Relaxed structures: CdCoOS

Films of CdCoOS were cut with (100) or (101) faces. Each has the bulk's composition, and bare surfaces. Indices refer to the conventional cell of the ordered crystal (P4/nmm). The in-plane lattice was held at the bulk's, and all atoms relaxed.

CdCoOS (P4/nmm), spin-polarized, relaxed in r2SCAN (doubtful):
{"group": "P4/nmm", "origin": 2, "cell": {"a": 3.83, "c": 8.707}, "sites": [["Cd", "2c", 0.25, 0.25, 0.6474], ["Co", "2c", 0.25, 0.25, 0.0484], ["O", "2a", 0.25, 0.75, 0], ["S", "2c", 0.25, 0.25, 0.3296]]}

The (100) surface of CdCoOS (P4/nmm), 11.2 Å film, spin-polarized, relaxed in PBEsol:
24
Lattice="3.7277 0 0 0 8.3802 0 0 0 22.3204" pbc="T T F"
O 1.864 8.273 6.392
Co 0 0.156 6.543
S 0 2.549 6.484
Cd 0 5.166 6.491
Cd 1.864 2.778 8.201
Co 1.864 7.926 8.242
S 1.864 5.61 8.322
O 0 8.252 8.482
O 1.864 8.366 10.115
S 0 2.701 10.242
Cd 0 5.422 10.216
Co 0 0.369 10.324
Co 1.864 8.011 11.996
Cd 1.864 2.958 12.105
S 1.864 5.679 12.078
O 0 0.014 12.205
O 1.864 0.128 13.838
S 0 2.77 13.999
Co 0 0.454 14.079
Cd 0 5.603 14.119
Cd 1.864 3.214 15.829
S 1.864 5.831 15.837
Co 1.864 8.224 15.777
O 0 0.108 15.928

The (101) surface of CdCoOS (P4/nmm), 10.2 Å film, spin-polarized, relaxed in PBEsol:
24
Lattice="9.1719 0 0 0 3.7277 0 0 0 22.563" pbc="T T F"
S 3.187 0 6.643
O 6.655 0 6.565
Co 6.737 1.864 6.995
Cd 0.845 0 7.412
Co 5.205 0 7.737
S 8.615 1.864 8.298
Cd 3.038 1.864 8.53
O 5.34 1.864 8.529
S 2.309 0 10.224
Co 5.936 1.864 10.357
Cd 8.854 0 10.452
O 6.632 0 10.581
O 4.886 1.864 11.982
Cd 2.664 1.864 12.111
Co 5.583 0 12.206
S 0.038 1.864 12.339
O 6.179 0 14.034
Cd 8.481 0 14.033
S 2.904 0 14.265
Co 6.314 1.864 14.826
Cd 1.502 1.864 15.151
Co 4.782 0 15.567
S 8.331 1.864 15.92
O 4.864 1.864 15.998

The (101) surface of CdCoOS (P4/nmm), 10.2 Å film, spin-polarized, relaxed in r2SCAN:
24
Lattice="9.5131 0 0 0 3.8299 0 0 0 22.563" pbc="T T F"
S 3.067 0 6.6
O 6.799 0 6.756
Co 7.029 1.915 7.127
Cd 0.778 0 7.509
Co 5.168 0 7.685
O 5.395 1.915 8.444
S 8.948 1.915 8.4
Cd 3.091 1.915 8.474
S 2.341 0 10.193
Co 6.19 1.915 10.251
O 6.828 0 10.629
Cd 9.058 0 10.586
O 5.119 1.915 11.934
Cd 2.89 1.915 11.977
Co 5.758 0 12.312
S 0.093 1.915 12.37
O 6.552 0 14.119
Cd 8.856 0 14.089
S 2.999 0 14.163
Co 6.78 1.915 14.878
Cd 1.656 1.915 15.054
Co 4.919 0 15.436
O 5.148 1.915 15.807
S 8.881 1.915 15.963
